Monoclinic CaCd2ZnO4 from first principles

This crystal was built from MgCd2ZnO4 (Pm; itself made from ZnO by substitution) by replacing Mg by Ca, then rearranging the Zn and Cd atoms into a pattern of space group Cm.

How was it computed?
We optimised the atoms and lattice with plane-wave PBE in VASP, keeping the symmetry. We then ran the hybrid HSE06@PBE (GPAW) on the result. For comparison we relaxed it with the machine-learned potential MACE-MPA-0.

Computing times, on virtual CPUs of a shared server
Method | k-points | One run
PBE (VASP) | 5×5×5 | not given
mBJ (VASP) | 5×5×5 | not given
HSE06@PBE (GPAW) | 3×3×3 | 8.5 min on 8 CPUs
MACE-MPA-0 | n/a | under 1 s on 1 CPU
One run is the wall time to compute the 16-atom cell from scratch, at fixed geometry with those k-points, plus any analysis of its bands, orbitals and charges, which differs between methods.

Where are the atoms?
Monoclinic, Cm (No. 8), with a = 11.287 Å, b = 7.269 Å, c = 8.380 Å, β = 132.1°
O 2a (0.7572, 0, 0.144), 2a (0.2661, 0, 0.166), 4b (0.1094, 0.272, 0.322), 4b (0.0387, 0.264, 0.677), 2a (0.8431, 0, 0.836), 2a (0.3767, 0, 0.856)
Ca 4b (0.3348, 0.252, 0.674)
Zn 2a (0.6646, 0, 0.833), 2a (0.5824, 0, 0.161)
Cd 2a (0.1717, 0, 0.837), 2a (0.0710, 0, 0.169), 4b (0.4113, 0.249, 0.326)

What does the calculation predict?
Band gap (eV): PBE gives 0.72, HSE06@PBE gives 2.03
Formation energy (eV/atom): PBE gives −1.566, MACE-MPA-0 gives −1.695
Volume per atom (Å³): PBE gives 15.95, MACE-MPA-0 gives 15.94
Bulk modulus (GPa): MACE-MPA-0 gives 88
Harmonic-mean electron mass (m_e): PBE gives 0.172
Harmonic-mean hole mass (m_e): PBE gives 0.54

In PBE the gap is direct in this ordered cell; the valence edge is mainly O p; the conduction edge is mainly Cd s and O s. mBJ in the program VASP disagrees on the harmonic-mean hole mass, giving 1.24 m_e.

What is known of its stability?
At 0 K, MACE-MPA-0 finds no imaginary vibration in a supercell of 64 atoms.